Relaxed structures: SiO2

Superlattices of SiO2 and GeO2 were built with (001) interfaces. Each has n planes of Si and then n of Ge, and n was varied. Each stands free: its atoms and lattice relaxed, so the two kinds of layer share one in-plane lattice. The two pure crystals are given unstrained, in the same structure.

SiO2 (P41212), relaxed in HSE06 (VASP):
{"group": "P4_12_12", "cell": {"a": 5.075, "c": 7.096}, "sites": [["O", "8b", 0.0844, 0.7571, 0.4191], ["Si", "4a", 0.2098, 0.2098, 0]]}

SiGeO4 (P21), 2 + 2 superlattice, relaxed in HSE06 (VASP):
{"group": "P2_1", "cell": {"a": 5.077, "b": 5.106, "c": 7.113, "beta": 90.17}, "sites": [["Ge", "2a", 0.0573, 0.7004, 0.1277], ["O", "2a", 0.0155, 0.3699, 0.0775], ["O", "2a", 0.1357, 0.2867, 0.6826], ["O", "2a", 0.3821, 0.7525, 0.1911], ["O", "2a", 0.4969, 0.5887, 0.5383], ["Si", "2a", 0.4421, 0.3018, 0.6221]]}

SiGeO4 (P21), 2 + 2 superlattice, relaxed in PBEsol (VASP):
{"group": "P2_1", "cell": {"a": 4.999, "b": 5.038, "c": 7.036, "beta": 90.21}, "sites": [["Ge", "2a", 0.0651, 0.6925, 0.1277], ["O", "2a", 0.0211, 0.3521, 0.0849], ["O", "2a", 0.1168, 0.2864, 0.6726], ["O", "2a", 0.4009, 0.7473, 0.183], ["O", "2a", 0.4904, 0.6109, 0.5501], ["Si", "2a", 0.4339, 0.3108, 0.6218]]}

SiGeO4 (P21), 2 + 2 superlattice, relaxed in r2SCAN (VASP):
{"group": "P2_1", "cell": {"a": 4.973, "b": 5.006, "c": 6.962, "beta": 90.17}, "sites": [["Ge", "2a", 0.0681, 0.6891, 0.1284], ["O", "2a", 0.0221, 0.3479, 0.0858], ["O", "2a", 0.114, 0.2862, 0.6706], ["O", "2a", 0.4048, 0.7467, 0.1827], ["O", "2a", 0.4887, 0.6159, 0.552], ["Si", "2a", 0.4311, 0.3142, 0.6212]]}

SiGeO4 (P21), 4 + 4 superlattice, relaxed in HSE06 (VASP):
{"group": "P2_1", "cell": {"a": 5.094, "b": 5.082, "c": 14.272, "beta": 90.02}, "sites": [["Ge", "2a", 0.0672, 0.3176, 0.9369], ["Ge", "2a", 0.4339, 0.6939, 0.1901], ["O", "2a", 0.0066, 0.5854, 0.4786], ["O", "2a", 0.0193, 0.6489, 0.9619], ["O", "2a", 0.1024, 0.7301, 0.164], ["O", "2a", 0.1718, 0.7471, 0.6453], ["O", "2a", 0.3284, 0.2614, 0.3955], ["O", "2a", 0.3975, 0.2691, 0.9121], ["O", "2a", 0.4847, 0.3887, 0.715], ["O", "2a", 0.4884, 0.3702, 0.2216], ["Si", "2a", 0.0372, 0.2924, 0.4376], ["Si", "2a", 0.462, 0.6952, 0.6854]]}

SiGeO4 (P21), 4 + 4 superlattice, relaxed in PBEsol (VASP):
{"group": "P2_1", "cell": {"a": 5.025, "b": 5.01, "c": 14.126, "beta": 90.05}, "sites": [["Ge", "2a", 0.0734, 0.3239, 0.9368], ["Ge", "2a", 0.4277, 0.6862, 0.1902], ["O", "2a", 0.0112, 0.6068, 0.4734], ["O", "2a", 0.0237, 0.6656, 0.9581], ["O", "2a", 0.0863, 0.727, 0.1681], ["O", "2a", 0.1497, 0.7431, 0.6508], ["O", "2a", 0.3507, 0.2643, 0.4012], ["O", "2a", 0.4137, 0.2723, 0.9158], ["O", "2a", 0.4801, 0.3704, 0.7104], ["O", "2a", 0.4825, 0.3517, 0.2179], ["Si", "2a", 0.0474, 0.302, 0.4376], ["Si", "2a", 0.4519, 0.687, 0.6853]]}

SiGeO4 (P21), 4 + 4 superlattice, relaxed in r2SCAN (VASP):
{"group": "P2_1", "cell": {"a": 4.996, "b": 4.982, "c": 13.986, "beta": 90.06}, "sites": [["Ge", "2a", 0.0774, 0.3277, 0.9366], ["Ge", "2a", 0.4236, 0.6831, 0.1908], ["O", "2a", 0.0114, 0.6101, 0.4726], ["O", "2a", 0.0236, 0.6697, 0.9577], ["O", "2a", 0.0816, 0.7265, 0.1689], ["O", "2a", 0.1459, 0.7409, 0.6512], ["O", "2a", 0.3545, 0.2651, 0.4023], ["O", "2a", 0.4183, 0.2739, 0.9158], ["O", "2a", 0.4808, 0.3671, 0.7091], ["O", "2a", 0.4815, 0.3476, 0.2181], ["Si", "2a", 0.05, 0.3043, 0.4378], ["Si", "2a", 0.4493, 0.6839, 0.6846]]}
